Monoclinic GdCoC2 from first principles

This crystal was built from PrCoC2 (Cc) by replacing Pr by Gd.

Method
VASP relaxed the cell in PBEsol, with PBE PAW potentials (C, Co, Gd), a 520 eV cutoff, Gaussian smearing of 0.1 eV. A copy was also relaxed with the hybrid HSE06 (our DFT code) and the machine-learned potential SevenNet-l3i5.

Computing times, on virtual CPUs of a shared AMD EPYC server
Method | k-points | One run
PBEsol (VASP) | 9×9×5 | not given
r2SCAN (our DFT code) | 9×9×5 | 66 s on 8 CPUs
rMS-RPBEl (VASP) | 9×9×5 | not given
HSE06 (our DFT code) | 7×7×4 | 3 min on 16 CPUs
SevenNet-l3i5 | n/a | under 1 s on 1 CPU
PBEsol+DMFT (w2dynamics) | 10×10×6 | not given
One run is the wall time to compute the 8-atom cell from scratch, at fixed geometry with those k-points, plus any analysis of its bands, orbitals and charges, which differs between methods. DMFT's k-points and times are for primitive cells, which can have fewer atoms, and one run covers its bands and all the iterations of its loop.

The formation energy's elemental references include diamond-cubic C. PBEsol: Without U the 4f levels lie too near the Fermi level. HSE06: An open 4f shell can settle in one of several states, which need not be the lowest. HSE06 tends to make a metal's bands too wide and its moments too large, so a GGA is often nearer to measurement. The spins were started parallel, and another order may lie lower.

Structure
The crystal is monoclinic (Cc). Its primitive cell in extended XYZ format, in Å:
8
Lattice="2.5891 -2.591 0.0267 2.5891 2.591 0.0267 -1.42 0 7.1099" pbc="T T T"
C 3.163 0.954 1.658
C 2.453 -0.954 5.213
C 2.569 0.383 0.546
C 1.859 -0.383 4.101
Co 1.853 -0.353 2.212
Co 1.143 0.353 5.767
Gd 2.579 -2.24 0.038
Gd 1.869 2.24 3.593

Properties
Formation energy (eV/atom): PBEsol gives −0.420, HSE06 gives −0.251, SevenNet-l3i5 gives −0.415
Spin moment per atom (μB): PBEsol gives 1.75, HSE06 gives 1.75
Volume per atom (Å³): PBEsol gives 11.95, HSE06 gives 12.19, SevenNet-l3i5 gives 12.44
Bulk modulus (GPa): SevenNet-l3i5 gives 156

It has no band gap in PBEsol. It has none in HSE06 either. OFR2 in the program VASP has no result, as it failed a test of convergence. The hybrid HSE12s in our DFT code has no result, as its electronic state failed the program's own checks. Dynamical mean-field theory (PBEsol+DMFT in w2dynamics; U = 7.3 eV and J = 0.88 eV on Co d; no 4f states) describes the paramagnet at 600 K. Such results depend on U and J. The paramagnet is a Fermi liquid. It has a mass enhancement of 1.2 and no large unscreened d moment.

Stability
At 0 K, r2SCAN in our DFT code finds no imaginary vibration at the zone centre.